Relaxed structures: PbTe

In PbTe, one Te atom in 16 was replaced by As, Se or Sb. All runs used one cell of 32 atoms, in which the atoms and the lattice relaxed.

As substituting for Te in PbTe (Fm-3m), 1 in 16, relaxed in r2SCAN (VASP):
{"group": "Im-3m", "cell": {"a": 12.988}, "sites": [["As", "2a", 0, 0, 0], ["Pb", "8c", 0.25, 0.25, 0.25], ["Pb", "12d", 0, 0.25, 0.5], ["Pb", "12e", 0, 0, 0.2349], ["Te", "6b", 0, 0, 0.5], ["Te", "24h", 0, 0.25, 0.25]]}

As substituting for Te in PbTe (Fm-3m), 1 in 16, relaxed in PBE (CP2K):
{"group": "Im-3m", "cell": {"a": 13.106}, "sites": [["As", "2a", 0, 0, 0], ["Pb", "8c", 0.25, 0.25, 0.25], ["Pb", "12d", 0, 0.25, 0.5], ["Pb", "12e", 0, 0, 0.2358], ["Te", "6b", 0, 0, 0.5], ["Te", "24h", 0, 0.25, 0.25]]}

Se substituting for Te in PbTe (Fm-3m), 1 in 16, relaxed in r2SCAN (VASP):
{"group": "Im-3m", "cell": {"a": 13.033}, "sites": [["Pb", "8c", 0.25, 0.25, 0.25], ["Pb", "12d", 0, 0.25, 0.5], ["Pb", "12e", 0, 0, 0.2435], ["Se", "2a", 0, 0, 0], ["Te", "6b", 0, 0, 0.5], ["Te", "24h", 0, 0.2498, 0.2498]]}

Se substituting for Te in PbTe (Fm-3m), 1 in 16, relaxed in PBE (CP2K):
{"group": "Im-3m", "cell": {"a": 13.151}, "sites": [["Pb", "8c", 0.25, 0.25, 0.25], ["Pb", "12d", 0, 0.25, 0.5], ["Pb", "12e", 0, 0, 0.2437], ["Se", "2a", 0, 0, 0], ["Te", "6b", 0, 0, 0.5], ["Te", "24h", 0, 0.2499, 0.2499]]}

Sb substituting for Te in PbTe (Fm-3m), 1 in 16, relaxed in r2SCAN (VASP):
{"group": "Im-3m", "cell": {"a": 13.033}, "sites": [["Pb", "8c", 0.25, 0.25, 0.25], ["Pb", "12d", 0, 0.25, 0.5], ["Pb", "12e", 0, 0, 0.2439], ["Sb", "2a", 0, 0, 0], ["Te", "6b", 0, 0, 0.5], ["Te", "24h", 0, 0.2502, 0.2502]]}

Sb substituting for Te in PbTe (Fm-3m), 1 in 16, relaxed in PBE (CP2K):
{"group": "Im-3m", "cell": {"a": 13.152}, "sites": [["Pb", "8c", 0.25, 0.25, 0.25], ["Pb", "12d", 0, 0.25, 0.5], ["Pb", "12e", 0, 0, 0.2445], ["Sb", "2a", 0, 0, 0], ["Te", "6b", 0, 0, 0.5], ["Te", "24h", 0, 0.2502, 0.2502]]}
